Relaxed structures: BaTiO3

In strained BaTiO3, one Ti atom in 6 was replaced by V, Ni or Zr. All runs used one cell of 30 atoms, in which the atoms and the lattice normal to the strained plane relaxed.

BaTiO3 (Cmm2), under +3% of biaxial strain in the (110) plane, relaxed in PBE (VASP):
{"group": "Cmm2", "cell": {"a": 5.576, "b": 5.821, "c": 4.354}, "sites": [["Ba", "2b", 0, 0.5, 0.3999], ["O", "2a", 0, 0, 0.4725], ["O", "4c", 0.25, 0.25, 0.9414], ["Ti", "2a", 0, 0, 0.8849]]}

V substituting for Ti in BaTiO3 (Cmm2), under +3% of biaxial strain in the (110) plane, 1 in 6, spin-polarized, relaxed in PBE (VASP):
30
Lattice="-4.3542 5.8212 0.0004 -4.3542 -5.8212 -0.0004 0 2.9113 8.3502" pbc="T T T"
O -6.689 0 0
Ti -4.895 0 0
O -2.218 0 0
V -0.513 0 0
Ba -2.621 2.924 0.002
O -4.608 -4.367 1.382
O -4.604 -1.445 1.384
O -4.604 1.441 1.383
O -4.608 4.369 1.382
Ti -4.848 -2.928 2.766
Ba -6.97 -0.001 2.787
Ba -2.62 0.001 2.798
O -6.655 2.916 2.772
Ti -4.856 2.928 2.778
O -2.292 2.905 2.775
O -4.61 -1.451 4.175
O -4.614 1.456 4.175
O -0.25 1.456 4.175
O -4.61 4.362 4.175
O -6.655 -0.005 5.578
Ti -4.856 -0.016 5.572
O -2.292 0.006 5.575
Ba -6.97 2.912 5.563
Ba -2.62 2.911 5.552
Ti -4.848 5.839 5.584
O -4.608 -1.458 6.969
O -4.604 1.471 6.967
O -4.604 4.356 6.966
O -4.608 7.278 6.969
Ba -2.621 -0.013 8.348

Zr substituting for Ti in BaTiO3 (Cmm2), under +3% of biaxial strain in the (110) plane, 1 in 6, relaxed in PBE (VASP):
30
Lattice="-4.3542 5.8212 -0.0013 -4.3542 -5.8212 0.0013 0 2.9088 8.4548" pbc="T T T"
Ba -2.603 -2.871 0
O -6.705 0 0
Ti -4.852 0 0
O -2.392 0 0
Zr -0.393 0 0
Ba -2.603 2.871 0
O -4.648 -1.427 1.394
O -4.645 1.453 1.424
O -4.57 -4.291 1.454
O -4.569 4.302 1.47
Ba -2.648 -0.006 2.818
O -6.646 2.92 2.828
Ti -4.851 2.883 2.813
O -2.306 2.897 2.834
Ti -4.864 -2.902 2.857
Ba -6.923 -0.008 2.852
O -4.607 -1.454 4.202
O -4.606 1.454 4.227
O -0.259 1.454 4.227
O -4.607 4.363 4.253
O -6.646 -0.011 5.627
Ti -4.851 0.025 5.642
O -2.306 0.012 5.621
Ba -6.923 2.917 5.603
Ba -2.648 2.915 5.637
Ti -4.864 5.811 5.598
O -4.569 -1.394 6.985
O -4.645 1.456 7.031
O -4.57 7.2 7.001
O -4.648 4.336 7.06
